Monoclinic Ba6SeSTe4 from first principles

This crystal was derived from Sr3SeTe2 (P-3m1) by replacing 50% of the Se by S in an ordered pattern, then replacing Sr by Ba.

Method
We optimised the atoms and lattice with plane-wave r2SCAN in our DFT code, keeping the symmetry. We then ran the hybrid HSE06 (our DFT code) on the result. For comparison we relaxed it with PBEsol (our DFT code).

Computing times, on virtual CPUs of a shared AMD EPYC server
Method | k-points | One run
r2SCAN (our DFT code) | 5×3×5 | 3.2 min on 2 CPUs
PBEsol (our DFT code) | 5×3×5 | 94 s on 1 CPU
HLE17 (VASP) | 5×3×5 | not given
HSE06 (our DFT code) | 3×2×3 | 2.2 min on 2 CPUs
PBE0 (our DFT code) | 3×2×3 | 2.5 min on 2 CPUs
One run is the wall time to compute the 12-atom cell from scratch, at fixed geometry with those k-points, plus any analysis of its bands, orbitals and charges, which differs between methods.

Spin-orbit coupling is left out of the properties listed below, though the crystal holds Te. The formation energy's elemental references include the S8 molecule.

Properties
Property | r2SCAN | HSE06 | PBEsol
Band gap (eV) | 1.99 | 2.36 | 1.45
Formation energy (eV/atom) | −2.200 | n/a | −1.883
Volume per atom (Å³) | 40.78 | n/a | 38.80
Mean static permittivity | 12.3 | n/a | 13.7
Bulk modulus (GPa) | n/a | n/a | 35
Harmonic-mean hole mass (m_e) | 0.50 | n/a | 0.42

In r2SCAN the gap is indirect; the valence edge is mainly Te p; the conduction edge is mainly Ba d. PBE0 typically makes a semiconductor's gap 0.5 eV too wide. The hybrid PBE0 in our DFT code disagrees on the band gap, giving 3.01 eV. GLLB-SC in the program GPAW has no result, as it failed a test of convergence.

Stability
At 0 K, r2SCAN finds no imaginary vibration at the zone centre.

Structure
data_Ba6SeSTe4
_symmetry_space_group_name_H-M 'C2/m'
_symmetry_Int_Tables_number 12
_cell_length_a 25.352
_cell_length_b 4.861
_cell_length_c 8.42
_cell_angle_alpha 90
_cell_angle_beta 109.39
_cell_angle_gamma 90
loop_
_atom_site_label
_atom_site_fract_x
_atom_site_fract_y
_atom_site_fract_z
S1 0 0.5 0.5
Se1 0 0 0
Ba1 0.2493 0 0.2473
Ba2 0.0746 0 0.7367
Ba3 0.5758 0 0.2472
Te1 0.1635 0 0.4976
Te2 0.3382 0 0.0057